Tetragonal VZn2Al from first principles

The starting structure is that of VZn3 (Pm-3m), with 1/3 of the Zn replaced by Al in one ordered arrangement.

Structure relaxed by PBE in the program GPAW. Also run on that structure: r2SCAN (Quantum ESPRESSO). Relaxed separately: the machine-learned potential PET-MAD-S 1.6 and PBEsol (Quantum ESPRESSO).

Computing times, on virtual CPUs of a shared server
Method | k-points | One run
PBE (GPAW) | 9×9×9 | not given
PBEsol (Quantum ESPRESSO) | 9×9×9 | 77 s on 1 CPU
r2SCAN (Quantum ESPRESSO) | 9×9×9 | 4.7 min on 2 CPUs
PET-MAD-S 1.6 | n/a | under 1 s on 1 CPU
One run is the wall time to compute the 4-atom cell from scratch, at fixed geometry with those k-points, plus any analysis of its bands, orbitals and charges, which differs between methods.

The density of states is a broadened average over interpolated bands, and can be 20% or more from the value at the Fermi level itself. The Fermi velocity is from interpolated bands, which at times puts it 10 to 20% too low.

The crystal is tetragonal (P4/mmm). Its primitive cell in fractional coordinates:
a, b, c = 3.809, 3.809, 3.895 Å; α, β, γ = 90°, 90°, 90°
Al 0.5 0.5 0
V 0 0 0
Zn 0 0.5 0.5
Zn 0.5 0 0.5

Property | Method and value
Formation energy (eV/atom) | PBE gives −0.152, PET-MAD-S 1.6 gives −0.190, PBEsol gives −0.163
Volume per atom (Å³) | PBE gives 14.13, PET-MAD-S 1.6 gives 13.69, PBEsol gives 13.51
Bulk modulus (GPa) | PET-MAD-S 1.6 gives 120
Density of states at E_F (states/eV per atom) | PBE gives 0.35, r2SCAN gives 0.31, PBEsol gives 0.33
Shear modulus (GPa) | PET-MAD-S 1.6 gives 76
Debye temperature from elasticity (K) | PET-MAD-S 1.6 gives 479
Highest phonon at Γ (cm⁻¹) | PBE gives 327, PET-MAD-S 1.6 gives 350
Mean Fermi velocity (10⁵ m/s) | PBE gives 4.3, r2SCAN gives 4.8, PBEsol gives 4.5

It has no band gap in PBE, and the states at the Fermi level are mainly V d.

At 0 K, PBE finds no imaginary vibration at the zone centre.